Crystal record: CsSnGaF6 (P1)

The starting structure is a calculated one from the Alexandria database (agm005071052). Relaxed with PBEsol (GPAW) in place of PBEsol (our DFT code), this cell has a shortest distance from F to its first shell of neighbours of 1.88 Å in place of 1.85 Å, so its geometry is uncertain.

We optimised the atoms and lattice with plane-wave PBEsol in our DFT code. For comparison we relaxed it with the hybrid HSE06 (our DFT code) and the machine-learned potential PET-MAD-S 1.6+D3(BJ).

Computing times, on virtual CPUs of a shared AMD EPYC server
Method | k-points | One run
PBEsol (our DFT code) | 5×5×4 | 55 s on 1 CPU
r2SCAN (our DFT code) | 5×5×4 | 46 s on 1 CPU
HSE06 (our DFT code) | 3×3×3 | 81 s on 1 CPU
CAM-B3LYP (our DFT code) | 3×3×3 | 83 s on 1 CPU
PET-MAD-S 1.6+D3(BJ) | n/a | under 1 s on 1 CPU
One run is the wall time to compute the 9-atom cell from scratch, at fixed geometry with those k-points, plus any analysis of its bands, orbitals and charges, which differs between methods. Semilocal runs correct the energies, forces and stresses of HSE06 (our DFT code) and CAM-B3LYP (our DFT code) for a coarse k-mesh, and a single run's time leaves them out.

The HSE06 k-mesh is coarse, which can put its gap about 0.05 eV off. A review of the runs doubts the band gap from HSE06 (our DFT code), CAM-B3LYP (our DFT code) and PET-MAD-S 1.6+D3(BJ), as this method may have relaxed the cell to another structure than the given one.

{"space_group": "P1 (No. 1)", "abc_angstrom": [5.661, 5.683, 5.812], "angles": [89.78, 89.98, 61.88], "sites": [["F", "1a", 0.0053, 0.5097, 0.7673], ["F", "1a", 0.1377, 0.2799, 0.3657], ["F", "1a", 0.2164, 0.7109, 0.4522], ["F", "1a", 0.4689, 0.0337, 0.7405], ["F", "1a", 0.5175, 0.4955, 0.7889], ["F", "1a", 0.6433, 0.2564, 0.408], ["Ga", "1a", 0.3235, 0.3644, 0.5827], ["Sn", "1a", 0.6604, 0.6488, 0.5007], ["Cs", "1a", 0.0011, 0.0011, 0.9996]]}

Property | PBEsol | HSE06 | PET-MAD-S 1.6+D3(BJ)
Band gap (eV) | 4.29 | 5.55 | n/a
Formation energy (eV/atom) | −2.596 | −2.675 | −2.834
Volume per atom (Å³) | 18.32 | 19.24 | 17.66
Bulk modulus (GPa) | 19 | 17 | 24

In PBEsol the gap is indirect; the valence edge is mainly F p and Sn s. CAM-B3LYP typically makes a semiconductor's gap 2.5 eV too wide. The hybrid CAM-B3LYP in our DFT code disagrees on the band gap, giving 8.57 eV. Local-orbital optB88-vdW in the program SIESTA has no result, as it relaxes the parent to another structure.

At 0 K, PBEsol finds no imaginary vibration at the zone centre.